Computed properties of W2HfCN2 (I4/mmm)

W2HfCN2 was modelled from Ti2HfCN2 (I4/mmm; itself made from TiN by substitution) by replacing Ti by W.

Method
VASP relaxed the cell in PBE, with PBE PAW potentials (C, N, Hf_pv, W_sv), a 520 eV cutoff, Gaussian smearing of 0.1 eV. That geometry also served for LAK (VASP). A copy was also relaxed with the machine-learned potential MACE-MPA-0.

Computing times, on virtual CPUs of a shared server
Method | k-points | One run
PBE (VASP) | 12×12×12 | 2.6 min on 1 CPU
LAK (VASP) | 12×12×12 | 5.7 min on 2 CPUs
MACE-MPA-0 | n/a | under 1 s on 1 CPU
One run is the wall time to compute the 6-atom cell from scratch, at fixed geometry with those k-points, plus any analysis of its bands, orbitals and charges, which differs between methods.

A machine-learned potential finds that this structure, once disturbed, distorts and gains at least 80 meV per atom. The density of states is a broadened average over interpolated bands, and can be 20% or more from the value at the Fermi level itself. The formation energy's elemental references include diamond-cubic C.

Structure
data_W2HfCN2
_symmetry_space_group_name_H-M 'I4/mmm'
_symmetry_Int_Tables_number 139
_cell_length_a 3.158
_cell_length_b 3.158
_cell_length_c 13.205
_cell_angle_alpha 90
_cell_angle_beta 90
_cell_angle_gamma 90
loop_
_atom_site_label
_atom_site_fract_x
_atom_site_fract_y
_atom_site_fract_z
C1 0 0 0.5
N1 0 0 0.1756
W1 0 0 0.3454
Hf1 0 0 0

Stability
At 0 K, MACE-MPA-0 finds it unstable, with imaginary vibration at the zone centre (down to 27i cm⁻¹).

Properties
Formation energy (eV/atom): PBE gives −0.297, MACE-MPA-0 gives −0.472
Volume per atom (Å³): PBE gives 10.97, MACE-MPA-0 gives 10.80
Density of states at E_F (states/eV per atom): PBE gives 0.46, LAK gives 0.36

It has no band gap in PBE, and the states at the Fermi level are mainly W d.